Relaxed structures from a DFT study of interstitial Ta in Al2O3 (R-3c)

They can include metastable forms and reference structures, such as a clean host or a free molecule. Learned potentials proposed many of the starting structures, and made any amorphous part.

A periodic cell (Al76O114Ta, charge -1, atomic moments summing to 1.4 μB), relaxed in r2SCAN:
191
Lattice="7.1392 9.6176 4.3319 11.8987 -1.3739 -4.3319 -4.7595 10.9915 -4.3319" pbc="T T T"
O 7.867 8.132 -7.584
O 5.505 9.729 -7.576
O 8.112 10.965 -7.58
Al 7.133 9.621 -6.739
Al 7.137 6.881 -6.254
Al 4.76 10.954 -6.328
Al 9.523 10.987 -6.262
O 6.179 5.526 -5.416
O 10.962 5.484 -5.412
O 4.024 6.769 -5.408
O 8.782 6.824 -5.413
O 1.647 8.337 -5.41
O 11.143 8.346 -5.431
O 6.411 8.353 -5.408
O 3.838 9.599 -5.378
O 8.595 9.63 -5.418
O 1.623 10.864 -5.367
O 6.412 10.867 -5.384
O 11.158 10.874 -5.424
O 8.798 12.477 -5.42
O 10.985 13.732 -5.415
O 8.821 15.011 -5.401
O 8.668 4.425 -5.322
O 4.051 12.467 -5.343
O 6.268 13.808 -5.288
Al 7.013 4.128 -4.571
Al 11.962 4.164 -4.562
Al 0 8.239 -4.572
Al 4.763 8.254 -4.563
Al 9.508 8.28 -4.573
Al 11.899 12.348 -4.58
Al 2.375 12.351 -4.563
Al 7.159 12.35 -4.557
Al 9.538 16.501 -4.568
Ta 9.422 2.64 -4.388
Al 11.985 1.338 -4.07
Al 4.73 5.532 -4.096
Al 9.453 5.585 -4.067
Al -2.383 9.601 -4.09
Al 2.387 9.617 -4.076
Al 7.125 9.625 -4.092
Al 11.896 9.592 -4.106
Al 9.533 13.741 -4.089
Al 11.9 17.905 -4.082
Al 4.766 13.74 -3.938
O 0.717 6.964 -3.251
O 12.715 8.165 -3.278
O 0.717 9.481 -3.255
O 10.242 9.513 -3.257
O -1.637 11.086 -3.265
O 7.885 11.106 -3.257
O 12.612 11.09 -3.276
O 0.92 12.369 -3.256
O 10.443 12.363 -3.254
O 7.899 13.623 -3.25
O 12.623 13.634 -3.269
O 8.068 16.491 -3.257
O 12.818 16.497 -3.252
O 7.672 2.932 -3.172
O 12.669 2.877 -3.218
O 5.614 4.168 -3.246
O 10.481 4.217 -3.2
O 3.111 5.395 -3.25
O 7.835 5.431 -3.183
O 12.654 5.386 -3.244
O 5.48 6.993 -3.239
O 10.218 7.002 -3.23
O -1.474 8.221 -3.248
O 3.287 8.232 -3.24
O 8.05 8.267 -3.236
O 5.485 9.494 -3.246
O 3.108 11.101 -3.231
O 5.69 12.359 -3.211
O -1.63 13.62 -3.247
O 3.103 13.63 -3.217
O 10.254 15.223 -3.246
O 14.999 15.218 -3.248
O 5.492 15.255 -3.225
O 10.249 17.733 -3.24
O 7.997 -0.067 -3.094
O 10.475 1.308 -3.013
Al 14.285 10.926 -2.454
Al 4.776 2.74 -2.418
Al 14.305 2.738 -2.397
Al -2.399 6.835 -2.383
Al 11.86 6.849 -2.402
Al 2.37 6.864 -2.413
Al 7.125 6.904 -2.386
Al -0.007 10.981 -2.425
Al 4.769 10.956 -2.351
Al 9.525 10.99 -2.411
Al 2.371 15.129 -2.413
Al 7.171 15.123 -2.426
Al 11.901 15.117 -2.413
Al 9.503 19.189 -2.36
O 16.095 10.369 -2.218
Al 9.595 2.739 -2.063
Al 14.22 8.197 -2.023
Al 4.769 -0.012 -1.929
Al 2.419 4.125 -1.929
Al 11.955 4.139 -1.906
Al 7.119 4.164 -1.903
Al -0.038 8.23 -1.94
Al 4.755 8.238 -1.924
Al 9.513 8.259 -1.919
Al 2.356 12.349 -1.927
Al 7.157 12.345 -1.924
Al 11.898 12.36 -1.947
Al 0.002 16.488 -1.919
Al 4.772 16.519 -1.927
Al 9.531 16.481 -1.926
O 1.401 10.962 -1.158
O 6.449 13.904 -1.184
O 4.053 1.478 -1.092
O 1.542 2.722 -1.094
O 6.218 2.757 -1.064
O -0.534 3.998 -1.051
O 4.046 4.011 -1.077
O 1.688 5.607 -1.078
O 6.401 5.624 -1.056
O 11.168 5.611 -1.074
O 15.938 5.591 -1.077
O 3.842 6.863 -1.081
O 8.598 6.888 -1.065
O 13.343 6.855 -1.09
O 1.62 8.093 -1.114
O 6.406 8.134 -1.072
O 11.164 8.135 -1.072
O 15.877 8.07 -1.109
O 4.02 9.699 -1.105
O 8.792 9.733 -1.083
O 13.577 9.701 -1.115
O 6.239 10.96 -1.137
O 10.983 10.981 -1.094
O 4.019 12.234 -1.088
O 8.801 12.254 -1.082
O 13.521 12.256 -1.133
O 1.635 13.854 -1.108
O 11.163 13.855 -1.101
O 3.839 15.135 -1.133
O 8.613 15.119 -1.087
O 1.655 16.38 -1.085
O 6.419 16.39 -1.089
O 4.024 17.974 -1.079
O 6.217 19.225 -1.085
O 8.782 4.02 -1.019
Al 16.542 9.707 -0.618
Al 4.801 13.757 -0.454
Al 2.335 9.563 -0.357
Al 11.923 9.617 -0.25
Al 2.421 1.347 -0.248
Al 4.761 5.498 -0.23
Al 9.517 5.52 -0.224
Al 7.117 9.643 -0.248
Al 9.533 13.739 -0.246
Al 2.369 17.872 -0.233
Al 4.77 2.751 0.235
Al 2.404 6.85 0.241
Al 7.135 6.885 0.25
Al 11.906 6.878 0.237
Al 9.541 10.98 0.228
Al 2.366 15.12 0.218
Al 7.149 15.111 0.226
Al 14.334 10.906 0.308
Al 4.65 11.032 0.419
O 5.795 12.574 0.767
O 2.817 10.74 0.857
O 3.276 13.715 0.934
O 5.47 15.004 1.033
O 5.492 4.238 1.084
O 3.317 5.483 1.087
O 8.059 5.513 1.084
O 5.49 6.759 1.092
O 10.25 6.768 1.085
O 3.1 8.305 1.068
O 12.627 8.342 1.09
O 7.866 8.359 1.089
O 5.67 9.62 1.085
O 10.451 9.613 1.081
O 7.907 10.859 1.072
O 12.632 10.861 1.075
O 10.27 12.472 1.069
O 8.116 13.761 1.078
Al 4.745 8.231 1.927
Al 9.522 8.255 1.925
Al 7.244 12.354 1.904
Al 4.769 13.486 1.95
Al 7.153 9.607 2.403
O 6.215 8.248 3.246
O 8.807 9.493 3.245
O 6.486 11.102 3.235

A periodic cell (Al76O114Ta, charge -3), relaxed in r2SCAN:
191
Lattice="7.1392 9.6176 4.3319 11.8987 -1.3739 -4.3319 -4.7595 10.9915 -4.3319" pbc="T T T"
O 7.864 10.713 -7.985
O 7.874 8.078 -7.576
O 5.449 9.703 -7.604
Al 7.171 9.594 -6.755
Ta 7.313 12.379 -6.484
Al 7.144 6.846 -6.258
Al 4.702 10.957 -6.262
Al 9.369 11.131 -5.758
O 8.791 4.23 -5.432
O 6.238 5.495 -5.398
O 10.98 5.525 -5.446
O 8.799 6.735 -5.41
O 4.026 6.755 -5.408
O 1.64 8.344 -5.409
O 6.38 8.256 -5.391
O 11.172 8.363 -5.406
O 8.559 9.474 -5.355
O 3.791 9.588 -5.414
O 6.277 10.671 -5.415
O 1.65 10.874 -5.414
O 11.223 10.892 -5.386
O 4.031 12.469 -5.412
O 11.014 13.718 -5.386
O 8.8 15.184 -5.33
Al 7.161 4.137 -4.562
Al 11.873 4.175 -4.58
Al -0.006 8.246 -4.573
Al 4.732 8.225 -4.574
Al 2.409 12.35 -4.566
Al 9.537 8.214 -4.545
Al 11.944 12.412 -4.47
Al 9.549 16.541 -4.532
Al 11.956 1.274 -4.445
O 9.196 11.82 -4.165
Al 7.406 12.213 -4.191
Al 9.464 13.726 -4.231
Al 4.77 5.498 -4.081
Al 9.506 5.522 -4.103
Al 7.087 9.522 -4.074
Al -2.382 9.625 -4.109
Al 2.363 9.61 -4.084
Al 11.92 9.648 -4.094
Al 4.805 13.723 -4.124
Al 11.916 17.844 -4.09
O 8.021 -0.028 -3.251
O 10.131 1.245 -3.276
O 7.866 2.869 -3.253
O 12.677 3.208 -3.302
O 10.4 4.174 -3.322
O 3.102 5.395 -3.251
O 7.862 5.392 -3.251
O 12.618 5.537 -3.272
O 0.722 6.991 -3.253
O -1.454 8.248 -3.262
O -1.635 11.061 -3.302
O 3.118 11.087 -3.253
O 0.958 12.36 -3.261
O 3.133 13.625 -3.253
O 15.043 15.222 -3.26
O 12.826 16.469 -3.254
O 5.7 4.114 -3.249
O 5.473 6.96 -3.221
O 10.241 6.999 -3.246
O 3.272 8.224 -3.25
O 8.054 8.199 -3.214
O 12.833 8.28 -3.244
O 0.719 9.521 -3.247
O 5.423 9.455 -3.237
O 10.269 9.512 -3.227
O 12.707 11.091 -3.236
O 5.68 12.376 -3.207
O 12.781 13.688 -3.217
O 5.494 15.23 -3.248
O 10.253 15.24 -3.232
O 8.048 16.526 -3.197
O 10.256 17.756 -3.242
O 7.879 13.632 -3.098
O 10.755 12.573 -3.016
O 7.602 10.879 -2.939
Al 14.269 2.542 -2.575
Al 9.579 11.128 -2.547
Al 4.752 2.729 -2.435
Al 9.504 2.826 -2.436
Al -2.363 6.88 -2.411
Al 2.365 6.869 -2.395
Al 7.134 6.86 -2.386
Al 11.89 6.928 -2.398
Al -0.062 11.043 -2.413
Al 4.757 10.982 -2.406
Al 14.313 10.983 -2.406
Al 2.386 15.108 -2.414
Al 7.142 15.124 -2.395
Al 11.899 15.086 -2.418
Al 9.498 19.216 -2.395
Al 2.407 4.13 -1.951
Al 4.759 -0.009 -1.935
Al 7.12 4.131 -1.928
Al 12 4.199 -1.892
Al 4.741 8.232 -1.923
Al 14.284 8.244 -1.928
Al 0.005 8.28 -1.936
Al 9.505 8.282 -1.912
Al 2.371 12.363 -1.927
Al 16.667 12.371 -1.935
Al -0.027 16.457 -1.923
Al 4.763 16.489 -1.94
Al 9.524 16.469 -1.922
Al 7.101 12.337 -1.772
Al 11.987 12.38 -1.814
O 1.489 2.719 -1.213
O 10.847 2.948 -1.163
O 4.084 4.049 -1.176
O 4.067 1.468 -1.149
O 6.25 2.732 -1.1
O -0.706 4.019 -1.142
O 8.725 4.05 -1.08
O 1.649 5.626 -1.116
O 6.405 5.616 -1.081
O 15.956 5.617 -1.078
O 11.168 5.66 -1.084
O 3.83 6.874 -1.071
O 8.596 6.87 -1.072
O 13.363 6.924 -1.051
O 1.651 8.145 -1.097
O 6.399 8.128 -1.082
O 15.927 8.121 -1.093
O 11.172 8.151 -1.085
O 4.013 9.716 -1.079
O 13.572 9.733 -1.081
O 1.471 10.986 -1.088
O 11.019 10.986 -1.058
O 15.748 10.984 -1.093
O 4.011 12.247 -1.082
O 8.813 12.247 -1.088
O 13.608 12.254 -1.055
O 1.675 13.858 -1.079
O 3.855 15.112 -1.088
O 8.598 15.127 -1.059
O 1.666 16.381 -1.103
O 6.403 16.371 -1.077
O 4.037 17.955 -1.088
O 6.237 19.206 -1.114
O 8.81 9.698 -1.024
O 6.152 10.986 -0.987
O 6.393 13.856 -1.04
O 11.229 13.886 -1.005
Al 9.519 5.492 -0.254
Al 9.544 13.746 -0.26
Al 4.751 5.494 -0.236
Al 2.368 9.612 -0.244
Al 7.148 9.595 -0.245
Al 11.919 9.615 -0.242
Al 16.647 9.59 -0.246
Al 4.744 13.729 -0.242
Al 2.389 17.853 -0.24
Al 2.422 1.359 -0.133
Al 4.857 2.744 0.166
Al 7.138 6.858 0.247
Al 11.898 6.871 0.24
Al 9.548 10.962 0.189
Al 14.298 10.988 0.246
Al 2.429 15.128 0.227
Al 7.137 15.131 0.238
Al 2.37 6.856 0.267
Al 4.748 10.962 0.251
O 3.268 2.686 0.829
O 7.878 10.864 1.035
O 5.475 12.488 1.048
O 10.257 12.478 1.042
O 8.069 13.748 1.037
O 5.527 4.236 1.055
O 3.32 5.475 1.078
O 8.068 5.495 1.088
O 5.491 6.755 1.082
O 10.246 6.759 1.077
O 7.864 8.334 1.082
O 3.111 8.351 1.086
O 12.629 8.354 1.083
O 5.681 9.582 1.077
O 10.467 9.604 1.066
O 3.127 10.869 1.093
O 12.654 10.879 1.064
O 3.329 13.736 1.08
O 5.494 15.01 1.086
Al 7.147 12.36 1.767
Al 4.766 8.229 1.929
Al 9.531 8.245 1.914
Al 7.165 9.6 2.4
O 6.325 11.114 3.081
O 8.838 9.468 3.175
O 6.236 8.245 3.252

A periodic cell (Al76O114Ta, charge +5), relaxed in r2SCAN:
191
Lattice="7.1392 9.6176 4.3319 11.8987 -1.3739 -4.3319 -4.7595 10.9915 -4.3319" pbc="T T T"
O 7.829 8.108 -7.6
O 5.481 9.713 -7.575
O 8.065 10.978 -7.592
Al 7.127 9.65 -6.729
Al 6.977 6.968 -6.249
Al 4.753 10.98 -6.241
Al 9.511 11 -6.249
Ta 9.519 5.495 -6.036
O 8.713 3.982 -5.368
O 6.248 5.493 -5.425
O 11.233 5.554 -5.368
O 4.04 6.761 -5.421
O 8.612 6.95 -5.368
O 11.153 8.33 -5.425
O 1.664 8.361 -5.428
O 6.36 8.407 -5.404
O 3.826 9.63 -5.4
O 8.586 9.632 -5.412
O 1.643 10.882 -5.394
O 6.403 10.894 -5.409
O 11.172 10.873 -5.414
O 4.026 12.509 -5.408
O 8.795 12.48 -5.413
O 6.207 13.726 -5.397
O 10.986 13.735 -5.408
O 8.79 14.993 -5.396
Al 0.081 8.309 -4.599
Al 4.729 8.262 -4.55
Al 2.369 12.373 -4.572
Al 7.157 12.351 -4.567
Al 11.881 12.354 -4.573
Al 9.52 16.473 -4.573
Al 7.068 4.085 -4.505
Al 11.968 4.078 -4.506
Al 9.523 8.325 -4.506
Al 11.897 1.347 -4.091
Al 4.738 5.511 -4.09
Al 2.407 9.649 -4.087
Al 7.125 9.637 -4.076
Al 11.923 9.629 -4.091
Al -2.414 9.713 -4.07
Al 4.791 13.68 -4.091
Al 9.526 13.729 -4.091
Al 11.858 17.869 -4.087
O 10.25 1.239 -3.256
O 3.096 5.389 -3.26
O 0.728 7.027 -3.268
O 5.468 6.992 -3.256
O 12.841 8.257 -3.256
O 0.704 9.523 -3.26
O 12.638 11.112 -3.26
O 5.507 15.226 -3.29
O 12.819 16.457 -3.259
O 8.063 -0.002 -3.227
O 7.841 2.85 -3.221
O 12.632 2.833 -3.239
O 5.657 4.132 -3.238
O 10.448 4.083 -3.234
O 7.832 5.398 -3.233
O 12.65 5.365 -3.222
O 10.278 7.007 -3.233
O -1.588 8.189 -3.228
O 3.293 8.259 -3.243
O 8.067 8.273 -3.222
O 5.487 9.506 -3.227
O 10.269 9.523 -3.238
O -1.65 11.111 -3.238
O 3.116 11.127 -3.246
O 7.874 11.104 -3.238
O 0.936 12.388 -3.237
O 5.695 12.362 -3.224
O 10.45 12.369 -3.247
O -1.652 13.62 -3.247
O 7.876 13.61 -3.246
O 12.621 13.624 -3.238
O 3.145 13.681 -3.249
O 15.12 15.139 -3.228
O 10.223 15.225 -3.237
O 7.998 16.492 -3.249
O 10.224 17.743 -3.246
Al 9.52 5.496 -2.644
Al 4.736 2.739 -2.404
Al 9.511 2.675 -2.432
Al 14.299 2.732 -2.404
Al 2.415 6.865 -2.397
Al 7.081 6.914 -2.431
Al 11.967 6.899 -2.432
Al -0.005 11.036 -2.399
Al 4.768 10.985 -2.4
Al 9.523 11.017 -2.404
Al 14.257 10.964 -2.397
Al 2.316 15.103 -2.437
Al 7.18 15.063 -2.437
Al 11.863 15.087 -2.399
Al 9.522 19.245 -2.399
Al 4.76 16.488 -2.195
Al 4.77 0.017 -1.919
Al 2.392 4.125 -1.916
Al 7.061 4.119 -1.909
Al 11.941 4.055 -1.91
Al 14.293 8.243 -1.909
Al 0.166 8.335 -1.917
Al 4.754 8.256 -1.909
Al 9.556 8.313 -1.909
Al 16.655 12.176 -1.917
Al 2.383 12.349 -1.932
Al 7.149 12.348 -1.918
Al 11.896 12.354 -1.917
Al -0.019 16.487 -1.919
Al 9.532 16.498 -1.932
O 8.821 4.134 -1.215
O 11.047 5.572 -1.218
O 8.69 6.781 -1.216
O 4.024 1.48 -1.076
O 1.451 2.749 -1.082
O 6.21 2.753 -1.064
O -0.741 4.038 -1.093
O 4.031 4.005 -1.081
O 1.67 5.61 -1.08
O 6.404 5.624 -1.064
O 15.933 5.599 -1.062
O 13.332 6.849 -1.076
O 3.854 6.87 -1.077
O 6.441 8.121 -1.076
O 11.188 8.13 -1.065
O 15.925 8.116 -1.068
O 1.721 8.15 -1.072
O 4.048 9.733 -1.068
O 8.799 9.733 -1.064
O 13.542 9.715 -1.077
O 15.717 10.922 -1.072
O 1.456 10.982 -1.089
O 6.224 10.998 -1.062
O 10.973 10.995 -1.081
O 4.03 12.24 -1.096
O 13.543 12.237 -1.079
O 8.79 12.264 -1.076
O 1.693 13.862 -1.082
O 6.414 13.89 -1.068
O 11.175 13.856 -1.082
O 8.567 15.143 -1.083
O 1.684 16.354 -1.068
O 6.182 19.218 -1.068
O 3.976 15.197 -1.016
O 6.269 16.454 -1.016
O 4.035 17.811 -1.015
Al 4.776 13.637 -0.267
Al 2.284 17.898 -0.267
Al 2.38 1.396 -0.241
Al 4.738 5.488 -0.236
Al 9.519 5.496 -0.193
Al 2.411 9.635 -0.219
Al 7.152 9.625 -0.24
Al 11.903 9.641 -0.236
Al 16.658 9.582 -0.219
Al 9.539 13.729 -0.241
Al 4.76 16.487 0.084
Al 4.748 2.748 0.241
Al 7.072 6.873 0.241
Al 11.936 6.927 0.242
Al 4.774 10.952 0.245
Al 9.526 11.003 0.241
Al 2.405 6.873 0.257
Al 14.269 10.969 0.257
Al 2.314 15.036 0.262
Al 7.24 15.095 0.262
O 8.053 5.481 1.042
O 10.239 6.774 1.042
O 5.47 4.236 1.086
O 3.3 5.491 1.094
O 5.479 6.749 1.108
O 7.896 8.298 1.083
O 3.11 8.357 1.104
O 12.625 8.368 1.108
O 5.7 9.6 1.086
O 10.453 9.634 1.086
O 3.127 10.881 1.089
O 7.881 10.857 1.095
O 12.625 10.885 1.094
O 5.516 12.49 1.072
O 10.242 12.483 1.085
O 3.343 13.717 1.064
O 8.069 13.735 1.094
O 5.507 15.142 1.104
Al 4.75 8.241 1.932
Al 9.543 8.305 1.895
Al 7.181 12.348 1.932
Al 7.124 9.623 2.401
O 6.207 8.251 3.236
O 8.779 9.465 3.25
O 6.404 11.11 3.242

A periodic cell (Al76O114Ta, charge -2, atomic moments summing to 0.7 μB), relaxed in r2SCAN:
191
Lattice="7.1392 9.6176 4.3319 11.8987 -1.3739 -4.3319 -4.7595 10.9915 -4.3319" pbc="T T T"
O 7.868 8.131 -7.578
O 8.109 10.962 -7.58
O 5.516 9.722 -7.542
Al 7.132 9.62 -6.725
Al 4.758 10.974 -6.35
Al 9.518 10.986 -6.26
Al 7.137 6.875 -6.246
O 6.176 5.521 -5.412
O 10.964 5.476 -5.402
O 4.023 6.775 -5.407
O 8.78 6.815 -5.409
O 1.645 8.336 -5.404
O 6.416 8.343 -5.393
O 11.137 8.342 -5.431
O 3.835 9.602 -5.366
O 8.598 9.625 -5.413
O 6.415 10.854 -5.359
O 11.152 10.873 -5.421
O 8.793 12.477 -5.415
O 10.981 13.731 -5.414
O 8.824 15.014 -5.395
O 8.672 4.412 -5.321
O 1.605 10.862 -5.34
O 4.054 12.484 -5.316
O 6.273 13.835 -5.247
Al 7.014 4.093 -4.578
Al 11.958 4.145 -4.553
Al -0.001 8.236 -4.564
Al 4.762 8.258 -4.563
Al 9.507 8.266 -4.569
Al 11.897 12.345 -4.577
Al 2.374 12.353 -4.561
Al 7.151 12.351 -4.555
Al 9.542 16.509 -4.567
Ta 9.412 2.582 -4.365
Al 11.944 1.331 -4.066
Al 4.732 5.529 -4.097
Al 9.45 5.549 -4.058
Al -2.384 9.596 -4.085
Al 2.383 9.617 -4.072
Al 7.125 9.622 -4.086
Al 11.9 9.595 -4.096
Al 9.528 13.746 -4.088
Al 11.902 17.939 -4.08
Al 4.762 13.742 -3.932
O 12.691 8.149 -3.281
O 10.239 9.506 -3.255
O -1.64 11.084 -3.262
O 12.605 11.097 -3.272
O 10.429 12.362 -3.255
O 12.608 13.645 -3.282
O 8.066 16.493 -3.253
O 12.814 16.505 -3.251
O 7.629 2.927 -3.159
O 12.677 2.874 -3.212
O 5.6 4.178 -3.236
O 10.49 4.198 -3.186
O 3.113 5.4 -3.247
O 7.834 5.427 -3.177
O 12.655 5.382 -3.237
O 0.715 6.961 -3.247
O 5.477 6.993 -3.236
O 10.208 6.987 -3.225
O -1.478 8.214 -3.242
O 3.284 8.233 -3.233
O 8.048 8.263 -3.231
O 0.712 9.475 -3.249
O 5.482 9.491 -3.238
O 3.105 11.102 -3.224
O 7.881 11.105 -3.25
O 0.915 12.37 -3.249
O 5.689 12.361 -3.202
O -1.629 13.617 -3.24
O 3.099 13.633 -3.207
O 7.901 13.624 -3.24
O 10.252 15.231 -3.246
O 14.992 15.219 -3.245
O 5.485 15.26 -3.215
O 10.248 17.743 -3.239
O 7.962 -0.036 -3.033
O 10.524 1.343 -2.903
Al 4.78 2.738 -2.422
Al 14.304 2.734 -2.396
Al -2.406 6.816 -2.371
Al 11.854 6.841 -2.398
Al 2.368 6.861 -2.408
Al 7.124 6.897 -2.386
Al -0.013 10.978 -2.421
Al 4.766 10.96 -2.361
Al 9.516 10.982 -2.409
Al 14.301 10.958 -2.391
Al 2.368 15.129 -2.404
Al 7.168 15.126 -2.42
Al 11.9 15.123 -2.413
Al 9.501 19.197 -2.349
Al 9.613 2.75 -2.051
Al 14.217 8.21 -2.029
Al 11.863 12.367 -1.955
Al 4.769 -0.009 -1.926
Al 2.42 4.124 -1.924
Al 11.958 4.135 -1.901
Al 7.117 4.16 -1.906
Al -0.047 8.223 -1.934
Al 4.754 8.236 -1.923
Al 9.512 8.251 -1.918
Al 7.152 12.35 -1.917
Al 2.352 12.35 -1.92
Al -0.001 16.491 -1.915
Al 4.768 16.515 -1.92
Al 9.529 16.484 -1.924
O 1.391 10.959 -1.166
O 6.443 13.91 -1.184
O 4.049 1.477 -1.088
O 1.558 2.72 -1.098
O 6.211 2.758 -1.052
O 4.045 4.011 -1.071
O 1.693 5.609 -1.072
O 6.399 5.621 -1.051
O 11.169 5.612 -1.067
O 15.938 5.597 -1.077
O 3.844 6.864 -1.076
O 8.596 6.885 -1.059
O 13.344 6.859 -1.087
O 1.616 8.088 -1.113
O 6.407 8.13 -1.073
O 11.157 8.132 -1.065
O 15.893 8.088 -1.117
O 4.014 9.7 -1.103
O 8.786 9.725 -1.089
O 13.553 9.69 -1.114
O 6.231 10.956 -1.139
O 10.964 10.976 -1.097
O 4.019 12.234 -1.086
O 8.795 12.255 -1.081
O 13.436 12.289 -1.135
O 1.63 13.855 -1.106
O 11.14 13.87 -1.108
O 3.835 15.135 -1.127
O 8.608 15.124 -1.084
O 1.652 16.381 -1.083
O 6.417 16.392 -1.085
O 4.022 17.97 -1.074
O 6.219 19.22 -1.081
O -0.507 3.998 -1.048
O 8.779 4.027 -1.012
Al 16.604 9.776 -0.743
Al 2.32 9.558 -0.358
Al 4.799 13.76 -0.421
Al 7.118 9.642 -0.251
Al 2.412 1.348 -0.248
Al 4.761 5.496 -0.226
Al 9.517 5.519 -0.218
Al 11.921 9.621 -0.246
Al 9.527 13.743 -0.242
Al 2.363 17.872 -0.225
Al 4.767 2.749 0.236
Al 2.4 6.846 0.246
Al 11.907 6.88 0.239
Al 9.544 10.979 0.225
Al 2.363 15.118 0.226
Al 7.141 15.105 0.236
Al 7.134 6.881 0.25
Al 14.354 10.905 0.302
Al 4.641 11.01 0.369
O 2.766 10.73 0.85
O 5.822 12.589 0.762
O 3.278 13.721 0.932
O 5.468 15.001 1.041
O 5.489 4.238 1.089
O 3.318 5.481 1.092
O 8.055 5.513 1.09
O 5.489 6.758 1.095
O 10.251 6.765 1.089
O 3.097 8.3 1.068
O 7.876 8.347 1.088
O 12.622 8.338 1.101
O 5.678 9.603 1.065
O 10.449 9.61 1.082
O 7.918 10.851 1.054
O 12.623 10.855 1.077
O 10.274 12.473 1.066
O 8.127 13.764 1.08
Al 4.744 8.236 1.929
Al 9.532 8.249 1.93
Al 7.253 12.35 1.906
O 4.207 11.699 2.001
Al 4.763 13.439 1.983
Al 7.174 9.585 2.386
O 6.221 8.246 3.245
O 8.819 9.481 3.244
O 6.548 11.068 3.195
